Relaxed structures: CaHfO2F2

One point defect at a time was put into CaHfO2F2: Ca vacancy; Hf vacancy. The perfect cell has 24 atoms. Its lattice was held, and the atoms relaxed.

CaHfO2F2 (R3m), relaxed in LDA (VASP):
{"group": "R3m", "cell": {"a": 3.653, "c": 18.056}, "sites": [["Ca", "3a", 0, 0, 0.9975], ["F", "3a", 0, 0, 0.3831], ["F", "3a", 0, 0, 0.8656], ["Hf", "3a", 0, 0, 0.5033], ["O", "3a", 0, 0, 0.1397], ["O", "3a", 0, 0, 0.6108]]}

A neutral Ca vacancy in CaHfO2F2 (R3m), 24-atom cell, spin-polarized, relaxed in LDA (VASP):
{"group": "R3m", "cell": {"a": 7.306, "c": 18.056}, "sites": [["Ca", "9b", 0.169, 0.338, 0.3356], ["F", "3a", 0, 0, 0.3897], ["F", "3a", 0, 0, 0.8861], ["F", "9b", 0.1754, 0.3507, 0.1883], ["F", "9b", 0.1792, 0.3584, 0.7177], ["Hf", "3a", 0, 0, 0.5053], ["Hf", "9b", 0.0116, 0.5058, 0.4994], ["O", "3a", 0, 0, 0.1578], ["O", "3a", 0, 0, 0.6128], ["O", "9b", 0.1796, 0.3593, 0.4697], ["O", "9b", 0.1921, 0.3841, 0.9396]]}

A neutral Hf vacancy in CaHfO2F2 (R3m), 24-atom cell, spin-polarized, relaxed in LDA (VASP):
{"group": "R3m", "cell": {"a": 7.306, "c": 18.056}, "sites": [["Ca", "3a", 0, 0, 0.5028], ["Ca", "9b", 0.0108, 0.5054, 0.5027], ["F", "3a", 0, 0, 0.387], ["F", "3a", 0, 0, 0.8848], ["F", "9b", 0.1752, 0.3504, 0.2142], ["F", "9b", 0.1777, 0.3555, 0.6878], ["Hf", "9b", 0.1729, 0.3457, 0.3372], ["O", "3a", 0, 0, 0.1269], ["O", "3a", 0, 0, 0.6414], ["O", "9b", 0.1752, 0.3504, 0.4448], ["O", "9b", 0.2048, 0.4097, 0.9645]]}
